Relaxed structures: Ca2Ti2SnO8

A uniaxial stress strained Ca2Ti2SnO8 along [001]. Positive strain is tensile. Indices refer to the conventional cell of the ordered crystal (C2/m). The atoms and the rest of the lattice relaxed, so that the only stress is the imposed one.

Ca2Ti2SnO8 (C2/m), relaxed in HSE06:
{"group": "C2/m", "cell": {"a": 11.272, "b": 6.084, "c": 5.231, "beta": 111.3}, "sites": [["Ca", "4i", 0.224, 0.5, 0.6672], ["O", "4i", 0.0999, 0.5, 0.9468], ["O", "4i", 0.1001, 0, 0.916], ["O", "8j", 0.1058, 0.2264, 0.3824], ["Sn", "2c", 0, 0, 0.5], ["Ti", "4g", 0, 0.269, 0]]}

Ca2Ti2SnO8 (C2/m), relaxed in PBEsol:
{"group": "C2/m", "cell": {"a": 11.21, "b": 6.072, "c": 5.237, "beta": 111.28}, "sites": [["Ca", "4i", 0.2246, 0.5, 0.6677], ["O", "4i", 0.1012, 0.5, 0.9462], ["O", "4i", 0.1013, 0, 0.9178], ["O", "8j", 0.1075, 0.2276, 0.383], ["Sn", "2c", 0, 0, 0.5], ["Ti", "4g", 0, 0.2689, 0]]}

Ca2Ti2SnO8 (C2/m), relaxed in r2SCAN:
{"group": "C2/m", "cell": {"a": 11.261, "b": 6.097, "c": 5.239, "beta": 111.3}, "sites": [["Ca", "4i", 0.2243, 0.5, 0.6674], ["O", "4i", 0.1008, 0, 0.9163], ["O", "4i", 0.101, 0.5, 0.9473], ["O", "8j", 0.1064, 0.2267, 0.3835], ["Sn", "2c", 0, 0, 0.5], ["Ti", "4g", 0, 0.269, 0]]}

Ca2Ti2SnO8 (C2/m), relaxed in r2SCAN+D3(BJ)-ATM:
{"group": "C2/m", "cell": {"a": 11.215, "b": 6.082, "c": 5.23, "beta": 111.26}, "sites": [["Ca", "4i", 0.2242, 0.5, 0.6674], ["O", "4i", 0.1012, 0, 0.9164], ["O", "4i", 0.1016, 0.5, 0.9478], ["O", "8j", 0.1066, 0.227, 0.3837], ["Sn", "2c", 0, 0, 0.5], ["Ti", "4g", 0, 0.2688, 0]]}

Ca2Ti2SnO8 (C2/m), -3% uniaxial strain along [001], relaxed in HSE06:
{"group": "C2/m", "cell": {"a": 11.327, "b": 6.165, "c": 5.074, "beta": 110.91}, "sites": [["Ca", "4i", 0.2253, 0.5, 0.664], ["O", "4i", 0.0985, 0.5, 0.9423], ["O", "4i", 0.1002, 0, 0.9184], ["O", "8j", 0.1066, 0.2257, 0.3861], ["Sn", "2c", 0, 0, 0.5], ["Ti", "4g", 0, 0.2717, 0]]}

Ca2Ti2SnO8 (C2/m), -3% uniaxial strain along [001], relaxed in PBEsol:
{"group": "C2/m", "cell": {"a": 11.271, "b": 6.155, "c": 5.08, "beta": 110.9}, "sites": [["Ca", "4i", 0.2258, 0.5, 0.6641], ["O", "4i", 0.0996, 0.5, 0.9412], ["O", "4i", 0.1013, 0, 0.9204], ["O", "8j", 0.1083, 0.2267, 0.3868], ["Sn", "2c", 0, 0, 0.5], ["Ti", "4g", 0, 0.2717, 0]]}

Ca2Ti2SnO8 (C2/m), -3% uniaxial strain along [001], relaxed in r2SCAN:
{"group": "C2/m", "cell": {"a": 11.319, "b": 6.18, "c": 5.082, "beta": 110.91}, "sites": [["Ca", "4i", 0.2255, 0.5, 0.6637], ["O", "4i", 0.0996, 0.5, 0.9427], ["O", "4i", 0.1008, 0, 0.9188], ["O", "8j", 0.1072, 0.2259, 0.3873], ["Sn", "2c", 0, 0, 0.5], ["Ti", "4g", 0, 0.2717, 0]]}

Ca2Ti2SnO8 (C2/m), -3% uniaxial strain along [001], relaxed in r2SCAN+D3(BJ)-ATM:
{"group": "C2/m", "cell": {"a": 11.276, "b": 6.165, "c": 5.073, "beta": 110.88}, "sites": [["Ca", "4i", 0.2255, 0.5, 0.6636], ["O", "4i", 0.1001, 0.5, 0.9432], ["O", "4i", 0.1011, 0, 0.919], ["O", "8j", 0.1074, 0.2261, 0.3876], ["Sn", "2c", 0, 0, 0.5], ["Ti", "4g", 0, 0.2716, 0]]}

Ca2Ti2SnO8 (C2/m), -1.5% uniaxial strain along [001], relaxed in HSE06:
{"group": "C2/m", "cell": {"a": 11.3, "b": 6.123, "c": 5.152, "beta": 111.1}, "sites": [["Ca", "4i", 0.2246, 0.5, 0.6657], ["O", "4i", 0.0991, 0.5, 0.9444], ["O", "4i", 0.1002, 0, 0.917], ["O", "8j", 0.1062, 0.226, 0.3842], ["Sn", "2c", 0, 0, 0.5], ["Ti", "4g", 0, 0.2703, 0]]}

Ca2Ti2SnO8 (C2/m), -1.5% uniaxial strain along [001], relaxed in PBEsol:
{"group": "C2/m", "cell": {"a": 11.241, "b": 6.112, "c": 5.159, "beta": 111.09}, "sites": [["Ca", "4i", 0.2252, 0.5, 0.6661], ["O", "4i", 0.1003, 0.5, 0.9435], ["O", "4i", 0.1013, 0, 0.9189], ["O", "8j", 0.1079, 0.2271, 0.3848], ["Sn", "2c", 0, 0, 0.5], ["Ti", "4g", 0, 0.2702, 0]]}

Ca2Ti2SnO8 (C2/m), -1.5% uniaxial strain along [001], relaxed in r2SCAN:
{"group": "C2/m", "cell": {"a": 11.29, "b": 6.137, "c": 5.16, "beta": 111.1}, "sites": [["Ca", "4i", 0.2249, 0.5, 0.6657], ["O", "4i", 0.1003, 0.5, 0.9449], ["O", "4i", 0.1008, 0, 0.9174], ["O", "8j", 0.1068, 0.2263, 0.3853], ["Sn", "2c", 0, 0, 0.5], ["Ti", "4g", 0, 0.2703, 0]]}

Ca2Ti2SnO8 (C2/m), -1.5% uniaxial strain along [001], relaxed in r2SCAN+D3(BJ)-ATM:
{"group": "C2/m", "cell": {"a": 11.247, "b": 6.122, "c": 5.151, "beta": 111.07}, "sites": [["Ca", "4i", 0.2249, 0.5, 0.6657], ["O", "4i", 0.1008, 0.5, 0.9453], ["O", "4i", 0.1011, 0, 0.9175], ["O", "8j", 0.107, 0.2265, 0.3856], ["Sn", "2c", 0, 0, 0.5], ["Ti", "4g", 0, 0.2702, 0]]}

Ca2Ti2SnO8 (C2/m), +1.5% uniaxial strain along [001], relaxed in HSE06:
{"group": "C2/m", "cell": {"a": 11.243, "b": 6.049, "c": 5.309, "beta": 111.5}, "sites": [["Ca", "4i", 0.2233, 0.5, 0.6683], ["O", "4i", 0.1002, 0, 0.9154], ["O", "4i", 0.1007, 0.5, 0.9495], ["O", "8j", 0.1053, 0.2268, 0.3809], ["Sn", "2c", 0, 0, 0.5], ["Ti", "4g", 0, 0.2678, 0]]}

Ca2Ti2SnO8 (C2/m), +1.5% uniaxial strain along [001], relaxed in PBEsol:
{"group": "C2/m", "cell": {"a": 11.177, "b": 6.035, "c": 5.316, "beta": 111.47}, "sites": [["Ca", "4i", 0.2239, 0.5, 0.669], ["O", "4i", 0.1013, 0, 0.9171], ["O", "4i", 0.1021, 0.5, 0.9491], ["O", "8j", 0.107, 0.2281, 0.3814], ["Sn", "2c", 0, 0, 0.5], ["Ti", "4g", 0, 0.2676, 0]]}

Ca2Ti2SnO8 (C2/m), +1.5% uniaxial strain along [001], relaxed in r2SCAN:
{"group": "C2/m", "cell": {"a": 11.229, "b": 6.061, "c": 5.317, "beta": 111.48}, "sites": [["Ca", "4i", 0.2236, 0.5, 0.6687], ["O", "4i", 0.1008, 0, 0.9156], ["O", "4i", 0.1019, 0.5, 0.95], ["O", "8j", 0.1059, 0.2272, 0.3819], ["Sn", "2c", 0, 0, 0.5], ["Ti", "4g", 0, 0.2677, 0]]}

Ca2Ti2SnO8 (C2/m), +1.5% uniaxial strain along [001], relaxed in r2SCAN+D3(BJ)-ATM:
{"group": "C2/m", "cell": {"a": 11.183, "b": 6.046, "c": 5.308, "beta": 111.45}, "sites": [["Ca", "4i", 0.2235, 0.5, 0.6688], ["O", "4i", 0.1012, 0, 0.9156], ["O", "4i", 0.1025, 0.5, 0.9505], ["O", "8j", 0.1061, 0.2275, 0.3821], ["Sn", "2c", 0, 0, 0.5], ["Ti", "4g", 0, 0.2676, 0]]}

Ca2Ti2SnO8 (C2/m), +3% uniaxial strain along [001], relaxed in HSE06:
{"group": "C2/m", "cell": {"a": 11.213, "b": 6.015, "c": 5.388, "beta": 111.69}, "sites": [["Ca", "4i", 0.2226, 0.5, 0.6691], ["O", "4i", 0.1002, 0, 0.9152], ["O", "4i", 0.1016, 0.5, 0.9524], ["O", "8j", 0.1048, 0.2273, 0.3795], ["Sn", "2c", 0, 0, 0.5], ["Ti", "4g", 0, 0.2666, 0]]}

Ca2Ti2SnO8 (C2/m), +3% uniaxial strain along [001], relaxed in PBEsol:
{"group": "C2/m", "cell": {"a": 11.143, "b": 6.002, "c": 5.394, "beta": 111.65}, "sites": [["Ca", "4i", 0.2232, 0.5, 0.67], ["O", "4i", 0.1014, 0, 0.9167], ["O", "4i", 0.1031, 0.5, 0.9522], ["O", "8j", 0.1065, 0.2287, 0.38], ["Sn", "2c", 0, 0, 0.5], ["Ti", "4g", 0, 0.2664, 0]]}

Ca2Ti2SnO8 (C2/m), +3% uniaxial strain along [001], relaxed in r2SCAN:
{"group": "C2/m", "cell": {"a": 11.197, "b": 6.027, "c": 5.396, "beta": 111.67}, "sites": [["Ca", "4i", 0.2229, 0.5, 0.6697], ["O", "4i", 0.1009, 0, 0.9152], ["O", "4i", 0.1028, 0.5, 0.9529], ["O", "8j", 0.1054, 0.2278, 0.3805], ["Sn", "2c", 0, 0, 0.5], ["Ti", "4g", 0, 0.2665, 0]]}

Ca2Ti2SnO8 (C2/m), +3% uniaxial strain along [001], relaxed in r2SCAN+D3(BJ)-ATM:
{"group": "C2/m", "cell": {"a": 11.15, "b": 6.012, "c": 5.387, "beta": 111.64}, "sites": [["Ca", "4i", 0.2228, 0.5, 0.6699], ["O", "4i", 0.1013, 0, 0.9153], ["O", "4i", 0.1034, 0.5, 0.9535], ["O", "8j", 0.1056, 0.2281, 0.3806], ["Sn", "2c", 0, 0, 0.5], ["Ti", "4g", 0, 0.2664, 0]]}

Ca2Ti2SnO8 (C2/m), +3% uniaxial strain along [001], other dimensions held, relaxed in HSE06:
{"group": "C2/m", "cell": {"a": 11.317, "b": 6.084, "c": 5.388, "beta": 111.87}, "sites": [["Ca", "4i", 0.2229, 0.5, 0.668], ["O", "4i", 0.0994, 0, 0.9153], ["O", "4i", 0.1, 0.5, 0.9512], ["O", "8j", 0.1045, 0.2262, 0.3798], ["Sn", "2c", 0, 0, 0.5], ["Ti", "4g", 0, 0.2676, 0]]}

Ca2Ti2SnO8 (C2/m), +3% uniaxial strain along [001], other dimensions held, relaxed in PBEsol:
{"group": "C2/m", "cell": {"a": 11.254, "b": 6.072, "c": 5.394, "beta": 111.86}, "sites": [["Ca", "4i", 0.2235, 0.5, 0.6688], ["O", "4i", 0.1005, 0, 0.9171], ["O", "4i", 0.1014, 0.5, 0.9506], ["O", "8j", 0.1062, 0.2274, 0.3803], ["Sn", "2c", 0, 0, 0.5], ["Ti", "4g", 0, 0.2675, 0]]}

Ca2Ti2SnO8 (C2/m), +3% uniaxial strain along [001], other dimensions held, relaxed in r2SCAN:
{"group": "C2/m", "cell": {"a": 11.306, "b": 6.098, "c": 5.396, "beta": 111.87}, "sites": [["Ca", "4i", 0.2231, 0.5, 0.6686], ["O", "4i", 0.1, 0, 0.9155], ["O", "4i", 0.1012, 0.5, 0.9515], ["O", "8j", 0.1051, 0.2265, 0.3808], ["Sn", "2c", 0, 0, 0.5], ["Ti", "4g", 0, 0.2676, 0]]}

Ca2Ti2SnO8 (C2/m), +3% uniaxial strain along [001], other dimensions held, relaxed in r2SCAN+D3(BJ)-ATM:
{"group": "C2/m", "cell": {"a": 11.261, "b": 6.082, "c": 5.387, "beta": 111.85}, "sites": [["Ca", "4i", 0.223, 0.5, 0.6687], ["O", "4i", 0.1004, 0, 0.9156], ["O", "4i", 0.1017, 0.5, 0.9519], ["O", "8j", 0.1053, 0.2268, 0.381], ["Sn", "2c", 0, 0, 0.5], ["Ti", "4g", 0, 0.2674, 0]]}
